TaNb5Cd4 (Cmmm)

This crystal was modelled from Ta3Au2 (I4/mmm) by replacing Au by Cd, then replacing 83.3% of the Ta by Nb in an ordered pattern.

How was it computed?
Structure relaxed by r2SCAN in the program VASP. Relaxed separately: PBEsol (VASP) and the machine-learned potential PET-MAD-S 1.6.

Computing times, on virtual CPUs of a shared Intel Xeon server
Method | k-points | One run
r2SCAN (VASP) | 7×7×7 | not given
r2SCAN (GPAW) | 7×7×7 | 6.7 min on 8 CPUs
PBEsol (VASP) | 7×7×7 | not given
MS-PBEl (VASP) | 7×7×7 | not given
PET-MAD-S 1.6 | n/a | under 1 s on 1 CPU
PBEsol+DMFT (w2dynamics) | 8×8×8 | not given
One run is the wall time to compute the 10-atom cell from scratch, at fixed geometry with those k-points, plus any analysis of its bands, orbitals and charges, which differs between methods. DMFT's k-points and times are for primitive cells, which can have fewer atoms, and one run covers its bands and all the iterations of its loop.

The density of states is a broadened average over interpolated bands, and can be 20% or more from the value at the Fermi level itself.

Where are the atoms?
The crystal is orthorhombic (Cmmm). Its primitive cell in POSCAR format:
TaNb5Cd4
1.0
-3.3879 3.3879 0
-3.3877 -3.3877 0
1.6938 1.6938 8.3787
Nb Ta Cd
5 1 4
Direct
0 0 0
0 0.4148 0.8296
0.5 0.9149 0.8297
0.5 0.0851 0.1703
0 0.5852 0.1704
0.5 0.5 0
0 0.1975 0.3951
0.5 0.698 0.396
0.5 0.302 0.604
0 0.8025 0.6049

What does the calculation predict?
Property | Method and value
Formation energy (eV/atom) | r2SCAN gives 0.103, PBEsol gives 0.106, PET-MAD-S 1.6 gives 0.111
Volume per atom (Å³) | r2SCAN gives 19.23, PBEsol gives 18.69, PET-MAD-S 1.6 gives 19.28
Bulk modulus (GPa) | PET-MAD-S 1.6 gives 105
Density of states within 0.4 eV of E_F (states/eV per atom) | r2SCAN gives 0.60, PBEsol gives 0.65

It has no band gap in r2SCAN, and the states at the Fermi level are mainly Nb d. Dynamical mean-field theory (PBEsol+DMFT in w2dynamics; U = 3 eV and J = 0.48 eV on Nb d) describes the paramagnet at 600 K. Such results depend on U and J. The paramagnet is a Fermi liquid. It has a mass enhancement of 1.1 and no large unscreened d moment.

What is known of its stability?
At 0 K, PET-MAD-S 1.6 finds no imaginary vibration in a supercell of 80 atoms. In r2SCAN it is unstable against its elements.